Relaxed structures: Rb11SrK4Zn8Ge8

A second Sr atom was put on Rb sites at different distances from the first, in Sr-doped Rb3KZn2Ge2. All runs used one cell of 32 atoms, in which the atoms and the lattice relaxed.

Rb11SrK4Zn8Ge8 (Cm), spin-polarized, relaxed in r2SCAN:
{"group": "Cm", "cell": {"a": 16.13, "b": 12.238, "c": 10.757, "beta": 91.58}, "sites": [["Ge", "2a", 0.1875, 0, 0.1185], ["Ge", "2a", 0.1902, 0.5, 0.1797], ["Ge", "2a", 0.4308, 0.5, 0.6874], ["Ge", "2a", 0.4464, 0, 0.6751], ["Ge", "4b", 0.205, 0.2335, 0.6705], ["Ge", "4b", 0.4614, 0.2513, 0.1791], ["K", "2a", 0.1499, 0, 0.4559], ["K", "2a", 0.1502, 0.5, 0.5064], ["K", "2a", 0.3988, 0, 0.9997], ["K", "2a", 0.4034, 0.5, 0.0102], ["Rb", "2a", 0.1488, 0.5, 0.8399], ["Rb", "2a", 0.3971, 0.5, 0.3438], ["Rb", "2a", 0.4023, 0, 0.3372], ["Rb", "4b", 0.0032, 0.2517, 0.847], ["Rb", "4b", 0.0038, 0.249, 0.514], ["Rb", "4b", 0.2549, 0.2509, 0.3379], ["Rb", "4b", 0.2597, 0.2552, 0.0008], ["Sr", "2a", 0.152, 0, 0.8045], ["Zn", "4b", 0.0759, 0.1273, 0.1521], ["Zn", "4b", 0.0763, 0.3737, 0.1746], ["Zn", "4b", 0.3206, 0.3627, 0.6765], ["Zn", "4b", 0.3258, 0.1159, 0.6708]]}

Rb11SrK4Zn8Ge8 (Cm), spin-polarized, relaxed in PBEsol:
{"group": "Cm", "cell": {"a": 16.006, "b": 12.089, "c": 10.633, "beta": 91.46}, "sites": [["Ge", "2a", 0.1892, 0, 0.1194], ["Ge", "2a", 0.1923, 0.5, 0.1795], ["Ge", "2a", 0.434, 0.5, 0.6864], ["Ge", "2a", 0.4476, 0, 0.6759], ["Ge", "4b", 0.2033, 0.2346, 0.6709], ["Ge", "4b", 0.4592, 0.2509, 0.1793], ["K", "2a", 0.1493, 0, 0.4568], ["K", "2a", 0.1507, 0.5, 0.5051], ["K", "2a", 0.399, 0, 0.9993], ["K", "2a", 0.403, 0.5, 0.0084], ["Rb", "2a", 0.1489, 0.5, 0.8404], ["Rb", "2a", 0.3977, 0.5, 0.3443], ["Rb", "2a", 0.4021, 0, 0.339], ["Rb", "4b", 0.003, 0.2512, 0.8479], ["Rb", "4b", 0.004, 0.2494, 0.5126], ["Rb", "4b", 0.2547, 0.2509, 0.3388], ["Rb", "4b", 0.259, 0.2545, 0.9998], ["Sr", "2a", 0.1522, 0, 0.8053], ["Zn", "4b", 0.0756, 0.1274, 0.1524], ["Zn", "4b", 0.0762, 0.3738, 0.1747], ["Zn", "4b", 0.3214, 0.3632, 0.6756], ["Zn", "4b", 0.3257, 0.1168, 0.6705]]}

Rb11SrK4Zn8Ge8 (Cm), spin-polarized, relaxed in r2SCAN+rVV10:
{"group": "Cm", "cell": {"a": 16.017, "b": 12.09, "c": 10.647, "beta": 91.29}, "sites": [["Ge", "2a", 0.1894, 0, 0.1209], ["Ge", "2a", 0.1917, 0.5, 0.1796], ["Ge", "2a", 0.4342, 0.5, 0.688], ["Ge", "2a", 0.4465, 0, 0.6753], ["Ge", "4b", 0.2041, 0.2356, 0.6699], ["Ge", "4b", 0.4602, 0.2512, 0.1784], ["K", "2a", 0.1473, 0, 0.4578], ["K", "2a", 0.1491, 0.5, 0.5065], ["K", "2a", 0.3984, 0, 0.0007], ["K", "2a", 0.4023, 0.5, 0.0115], ["Rb", "2a", 0.1484, 0.5, 0.8401], ["Rb", "2a", 0.3961, 0.5, 0.3458], ["Rb", "2a", 0.4001, 0, 0.3381], ["Rb", "4b", 0.0039, 0.2526, 0.8463], ["Rb", "4b", 0.0042, 0.2496, 0.5122], ["Rb", "4b", 0.2553, 0.2495, 0.3373], ["Rb", "4b", 0.2606, 0.2561, 0.9998], ["Sr", "2a", 0.1511, 0, 0.8062], ["Zn", "4b", 0.0761, 0.1274, 0.1525], ["Zn", "4b", 0.0764, 0.3738, 0.1746], ["Zn", "4b", 0.3218, 0.3639, 0.6759], ["Zn", "4b", 0.3254, 0.117, 0.6701]]}

Rb5SrK2Zn4Ge4 (P1), close pair, spin-polarized, relaxed in r2SCAN:
32
Lattice="4.4142 -5.9034 6.9369 -4.3721 -5.8829 -6.9472 8.3079 -0.0349 -6.7957" pbc="T T T"
Rb 1.207 -5.861 -11.432
Ge 4.444 -5.913 -9.742
Zn 5.525 -7.383 -8.178
Zn 5.31 -4.441 -8.038
Rb 2.175 -5.866 -6.802
Ge 6.494 -8.868 -6.508
Ge 6.054 -2.955 -6.281
K 3.156 -8.859 -4.816
Rb -0.725 -5.927 -4.663
K 9.51 -8.929 -4.637
K 9.48 -2.94 -4.571
Rb 5.649 -5.961 -4.545
K 3.015 -2.967 -4.511
Ge 9.311 -5.96 -3.045
Ge 2.334 -6.101 -2.907
Rb 6.703 -8.885 -2.41
Rb 0.159 -3.008 -2.422
Rb 6.692 -2.966 -2.414
Sr 0.472 -8.819 -2.186
Zn 10.069 -4.433 -1.335
Zn 3.431 -7.363 -1.162
Zn 9.876 -7.449 -1.208
Zn 3.364 -4.648 -1.24
Zn 3.294 -1.382 -1.199
Zn 3.387 -10.207 -1.126
Rb 6.906 -5.965 -0.107
Rb 0.185 -5.73 0.134
Rb 0.114 -0.149 0.164
Ge 4.223 -3.042 0.369
Ge 4.367 -8.744 0.569
Sr 3.874 -5.838 2.095
Ge 6.646 -5.727 4.132

Rb5SrK2Zn4Ge4 (P1), close pair, spin-polarized, relaxed in PBEsol:
32
Lattice="4.4058 -5.8543 6.8366 -4.3706 -5.8371 -6.845 8.246 -0.029 -6.6633" pbc="T T T"
Ge 4.354 -5.861 -9.593
Zn 5.468 -7.306 -8.024
Zn 5.269 -4.416 -7.886
Rb -4.266 -5.964 -6.695
Rb 2.115 -5.817 -6.697
Ge 6.46 -8.785 -6.367
Ge 6.052 -2.935 -6.141
K 3.155 -8.786 -4.725
K 9.471 -8.846 -4.563
Rb -0.759 -5.865 -4.579
K 9.436 -2.917 -4.49
Rb 5.552 -11.674 -4.405
Rb 5.58 -5.904 -4.443
K 3.012 -2.939 -4.445
Ge 9.214 -5.907 -2.989
Ge 2.279 -6.034 -2.863
Rb 6.683 -8.813 -2.352
Rb 0.156 -2.969 -2.376
Rb 6.66 -2.931 -2.346
Sr 0.442 -8.752 -2.203
Zn 10 -4.405 -1.27
Zn 3.335 -4.587 -1.197
Zn 3.273 -1.408 -1.161
Zn 3.353 -10.098 -1.107
Zn 9.818 -7.372 -1.147
Zn 3.394 -7.307 -1.138
Rb 6.829 -5.91 -0.095
Rb 0.178 -5.713 0.126
Ge 4.246 -3.021 0.428
Ge 4.381 -8.665 0.588
Sr 3.847 -5.802 2.078
Ge 6.603 -5.694 4.087

Rb5SrK2Zn4Ge4 (P1), close pair, spin-polarized, relaxed in r2SCAN+rVV10:
32
Lattice="4.379 -5.8496 6.8784 -4.3387 -5.8282 -6.8867 8.225 -0.0325 -6.726" pbc="T T T"
Rb 1.185 -5.806 -11.306
Ge 4.386 -5.855 -9.663
Zn 5.459 -7.313 -8.092
Zn 5.258 -4.398 -7.957
Rb -4.217 -5.971 -6.72
Rb 2.163 -5.809 -6.723
Ge 6.424 -8.788 -6.422
Ge 6.012 -2.926 -6.201
K 3.146 -8.772 -4.785
K 9.41 -8.854 -4.598
Rb -0.728 -5.858 -4.622
Rb 5.607 -5.904 -4.472
K 2.988 -2.939 -4.478
K 9.365 -2.907 -4.541
Ge 9.188 -5.907 -3.016
Ge 2.311 -6.027 -2.89
Rb 6.631 -8.792 -2.391
Rb 0.156 -2.986 -2.408
Rb 6.62 -2.949 -2.382
Sr 0.445 -8.731 -2.207
Zn 9.96 -4.396 -1.307
Zn 9.782 -7.379 -1.183
Zn 3.4 -7.294 -1.154
Zn 3.34 -4.587 -1.216
Zn 3.273 -1.377 -1.184
Zn 3.356 -10.122 -1.124
Rb 6.843 -5.908 -0.068
Rb 0.185 -5.681 0.131
Ge 4.2 -3.006 0.408
Ge 4.334 -8.67 0.572
Sr 3.828 -5.797 2.089
Ge 6.583 -5.688 4.081

Rb5SrK2Zn4Ge4 (P1), middle pair, relaxed in r2SCAN:
32
Lattice="5.0353 -5.973 6.3237 -5.0119 -5.9655 -6.3329 9.0342 -0.0205 -5.8724" pbc="T T T"
Rb 4.081 -6.072 -12.083
Rb 0.996 -5.977 -10.212
Ge 4.492 -5.996 -8.487
Zn 5.917 -7.44 -7.193
Zn 5.766 -4.481 -7.114
Ge 7.449 -8.976 -6.093
Rb 1.884 -5.978 -6.016
Rb 9.092 -5.931 -5.673
Ge 7.034 -3.004 -5.695
K 3.984 -8.911 -4.565
K 3.632 -3.033 -4.346
Rb -1.081 -5.927 -3.933
K 10.57 -2.969 -3.886
Rb 6.005 -5.955 -3.798
Sr 0.887 -8.97 -2.493
Ge 2.485 -6.134 -2.547
Rb 0.642 -3.006 -2.292
Rb 7.553 -9.007 -2.146
Rb 7.452 -2.926 -2.084
Ge 9.139 -5.943 -1.706
Zn 3.82 -10.243 -1.049
Zn 3.767 -7.48 -1.006
Zn 3.697 -4.716 -0.981
Zn 3.732 -1.466 -1.013
Zn 10.624 -7.557 -0.659
Zn 10.772 -4.438 -0.742
Ge 5.044 -8.836 0.525
Sr 6.641 -5.955 0.514
Ge 4.792 -3.113 0.505
K 1.566 -9.055 1.794
Rb 3.578 -6.056 2.653
Ge 7.647 -5.83 3.795

Rb5SrK2Zn4Ge4 (P1), middle pair, relaxed in PBEsol:
32
Lattice="4.9739 -5.9134 6.2853 -4.9535 -5.9068 -6.293 8.9169 -0.0176 -5.8284" pbc="T T T"
Rb 4.03 -6.003 -12.019
Rb 0.978 -5.924 -10.141
Ge 4.41 -5.929 -8.456
Zn 5.837 -7.351 -7.135
Zn 5.692 -4.44 -7.058
Ge 7.356 -8.881 -6.014
Rb 1.862 -5.913 -5.981
Rb 8.984 -5.875 -5.649
Ge 6.957 -2.975 -5.621
K 3.922 -8.83 -4.526
K 3.585 -2.987 -4.318
Rb -1.081 -5.88 -3.921
K 10.434 -2.936 -3.855
Rb 5.921 -5.885 -3.766
Ge 2.443 -6.067 -2.552
Sr 0.87 -8.882 -2.464
Rb 0.619 -2.976 -2.27
Rb 7.434 -8.912 -2.103
Rb 7.354 -2.902 -2.046
Ge 9.01 -5.891 -1.729
Zn 3.762 -10.143 -1.034
Zn 3.715 -7.403 -0.997
Zn 3.655 -4.651 -0.98
Zn 3.689 -1.469 -1.007
Zn 10.503 -7.474 -0.651
Zn 10.644 -4.41 -0.73
Sr 6.557 -5.894 0.507
Ge 4.747 -3.083 0.541
Ge 4.978 -8.746 0.557
K 1.541 -8.96 1.791
Rb 3.536 -5.984 2.614
Ge 7.551 -5.779 3.751

Rb5SrK2Zn4Ge4 (P1), middle pair, relaxed in r2SCAN+rVV10:
32
Lattice="5.0013 -5.9008 6.2983 -4.9767 -5.8887 -6.3039 8.9345 -0.0196 -5.8173" pbc="T T T"
Rb 4.054 -5.995 -11.99
Rb 0.982 -5.888 -10.154
Ge 4.418 -5.922 -8.431
Zn 5.839 -7.361 -7.137
Zn 5.692 -4.416 -7.057
Ge 7.374 -8.866 -6.007
Rb 1.862 -5.905 -5.972
Rb 9.019 -5.849 -5.606
Ge 6.973 -2.961 -5.635
K 3.918 -8.794 -4.529
K 3.583 -3.004 -4.317
Rb -1.069 -5.844 -3.874
K 10.429 -2.948 -3.852
Rb 5.95 -5.896 -3.778
Sr 0.856 -8.849 -2.47
Ge 2.466 -6.047 -2.535
Rb 0.628 -2.965 -2.275
Rb 7.451 -8.905 -2.134
Rb 7.349 -2.882 -2.058
Ge 9.047 -5.871 -1.714
Zn 3.777 -10.157 -1.026
Zn 3.731 -7.387 -0.987
Zn 3.664 -4.646 -0.955
Zn 3.695 -1.42 -0.988
Zn 10.66 -4.373 -0.72
Zn 10.518 -7.471 -0.638
Ge 4.984 -8.746 0.543
Sr 6.595 -5.885 0.511
Ge 4.747 -3.056 0.536
K 1.548 -8.92 1.801
Rb 3.581 -5.984 2.676
Ge 7.571 -5.769 3.749

Rb5SrK2Zn4Ge4 (Cm), far pair, spin-polarized, relaxed in r2SCAN:
{"group": "Cm", "cell": {"a": 16.219, "b": 11.881, "c": 10.783, "beta": 96.24}, "sites": [["Ge", "2a", 0.1882, 0.5, 0.1148], ["Ge", "2a", 0.1882, 0, 0.1148], ["Ge", "2a", 0.4419, 0.5, 0.6852], ["Ge", "2a", 0.4419, 0, 0.6852], ["Ge", "4b", 0.2033, 0.25, 0.6783], ["Ge", "4b", 0.4661, 0.25, 0.2015], ["K", "2a", 0.1387, 0, 0.4486], ["K", "2a", 0.1388, 0.5, 0.4488], ["K", "2a", 0.4044, 0, 0.0045], ["K", "2a", 0.4045, 0.5, 0.0045], ["Rb", "2a", 0.3963, 0.5, 0.333], ["Rb", "2a", 0.3963, 0, 0.333], ["Rb", "4b", 0.0053, 0.25, 0.8665], ["Rb", "4b", 0.2546, 0.25, 0.3449], ["Rb", "4b", 0.2668, 0.25, 0.0107], ["Rb", "4b", 0.4989, 0.25, 0.5318], ["Sr", "2a", 0.1504, 0, 0.8035], ["Sr", "2a", 0.1504, 0.5, 0.8036], ["Zn", "4b", 0.079, 0.3711, 0.1589], ["Zn", "4b", 0.079, 0.1288, 0.1591], ["Zn", "4b", 0.321, 0.3788, 0.6804], ["Zn", "4b", 0.321, 0.1212, 0.6804]]}

Rb5SrK2Zn4Ge4 (Cm), far pair, spin-polarized, relaxed in PBEsol:
{"group": "Cm", "cell": {"a": 16.104, "b": 11.74, "c": 10.667, "beta": 95.4}, "sites": [["Ge", "2a", 0.1901, 0, 0.116], ["Ge", "2a", 0.1901, 0.5, 0.1159], ["Ge", "2a", 0.4437, 0, 0.6893], ["Ge", "2a", 0.4437, 0.5, 0.6893], ["Ge", "4b", 0.201, 0.25, 0.6742], ["Ge", "4b", 0.463, 0.25, 0.2002], ["K", "2a", 0.1422, 0.5, 0.4524], ["K", "2a", 0.1422, 0, 0.4525], ["K", "2a", 0.4029, 0, 0.0055], ["K", "2a", 0.4029, 0.5, 0.0055], ["Rb", "2a", 0.3977, 0.5, 0.3384], ["Rb", "2a", 0.3977, 0, 0.3384], ["Rb", "4b", 0.0064, 0.25, 0.8672], ["Rb", "4b", 0.2535, 0.25, 0.3399], ["Rb", "4b", 0.2659, 0.25, 0.0048], ["Rb", "4b", 0.4989, 0.25, 0.5304], ["Sr", "2a", 0.151, 0, 0.8032], ["Sr", "2a", 0.151, 0.5, 0.8031], ["Zn", "4b", 0.0772, 0.1264, 0.16], ["Zn", "4b", 0.0772, 0.3736, 0.16], ["Zn", "4b", 0.3221, 0.1234, 0.6805], ["Zn", "4b", 0.3222, 0.3765, 0.6804]]}

Rb5SrK2Zn4Ge4 (Cm), far pair, spin-polarized, relaxed in r2SCAN+rVV10:
{"group": "Cm", "cell": {"a": 16.112, "b": 11.746, "c": 10.661, "beta": 95.6}, "sites": [["Ge", "2a", 0.1903, 0, 0.1161], ["Ge", "2a", 0.1904, 0.5, 0.1161], ["Ge", "2a", 0.4431, 0, 0.688], ["Ge", "2a", 0.4431, 0.5, 0.688], ["Ge", "4b", 0.2021, 0.25, 0.6746], ["Ge", "4b", 0.4647, 0.25, 0.201], ["K", "2a", 0.1378, 0, 0.4505], ["K", "2a", 0.1379, 0.5, 0.4504], ["K", "2a", 0.4034, 0.5, 0.0076], ["K", "2a", 0.4034, 0, 0.0077], ["Rb", "2a", 0.3951, 0, 0.3371], ["Rb", "2a", 0.3951, 0.5, 0.3371], ["Rb", "4b", 0.0065, 0.2499, 0.8665], ["Rb", "4b", 0.2546, 0.25, 0.3411], ["Rb", "4b", 0.2685, 0.25, 0.0069], ["Rb", "4b", 0.4987, 0.25, 0.5305], ["Sr", "2a", 0.1502, 0.5, 0.8044], ["Sr", "2a", 0.1503, 0, 0.8045], ["Zn", "4b", 0.0787, 0.1279, 0.1592], ["Zn", "4b", 0.0787, 0.3722, 0.1593], ["Zn", "4b", 0.3213, 0.3783, 0.6797], ["Zn", "4b", 0.3214, 0.1217, 0.6798]]}
